Relaxed structures: InGaAl2Se6

The amount of Ti in InGaAl2Se6 was varied, by putting it in place of one Al atom (site 1 of 2) in cells of 30 and 20 atoms. In each cell the atoms and the lattice relaxed.

Ti substituting for Al (site 1 of 2) in InGaAl2Se6 (P1), 16.7% Ti, spin-polarized, relaxed in PBEsol (GPAW):
30
Lattice="1.2577 -5.8973 6.4057 1.3034 5.9719 6.4658 -8.8396 -0.0024 6.3431" pbc="T T T"
Se -2.298 0.846 4.135
Ga -2.268 -2.934 6.326
Al -5.467 -0.981 6.3
Al 1.26 -0.961 6.447
Ga 1.089 3.054 6.432
Se -3.232 2.898 6.934
Se 0.111 -3.046 6.998
Se -6.69 0.948 7.113
Se -3.313 -1.012 7.229
Se -0.022 0.975 7.24
Se 0.048 4.964 7.377
In -6.714 -2.989 9.518
In -3.307 2.983 9.546
Al -3.151 -4.886 9.586
In -0.011 -2.946 9.603
Ti -6.549 1.019 9.599
Al 0.268 1.056 9.675
Se -4.197 -2.775 10.237
Se -7.603 3.132 10.324
Se -0.803 3.147 10.34
Se -7.992 -0.846 10.387
Se -1.198 -0.743 10.413
Se -4.547 5.153 10.36
Se -4.391 0.888 10.519
Ga -4.368 -2.883 12.69
Al -0.833 -0.907 12.826
Se -5.349 2.935 13.372
Se -2.136 1.01 13.61
Se -5.409 -0.99 13.674
Se -6.445 0.891 16.95

Ti substituting for Al (site 1 of 2) in InGaAl2Se6 (P1), 25% Ti, spin-polarized, relaxed in PBEsol (GPAW):
20
Lattice="-3.4001 -5.9514 -0.066 -4.6346 -0.0699 -6.4757 5.4578 -5.9584 -6.4567" pbc="T T T"
Se -0.379 -7.071 -12.077
Ti -0.3 -10.941 -9.762
In -3.831 -9.038 -9.773
Se -1.331 -8.834 -8.987
Se -5.047 -6.837 -9.003
Se 1.66 -6.825 -8.868
Se -1.471 -5.183 -8.76
Al -4.672 -6.997 -6.595
Ga -4.812 -3.006 -6.617
Ga -1.473 -8.926 -6.535
Al 2.078 -6.968 -6.464
Se 0.921 -9.047 -5.907
Se -2.43 -3.113 -5.942
Se -5.906 -5.066 -5.798
Se 0.79 -5.036 -5.676
Se -2.533 -7.01 -5.632
In -2.54 -3.007 -3.322
Al 1.049 -4.95 -3.237
Se -0.007 -2.839 -2.593
Se -3.629 -5.106 -2.337
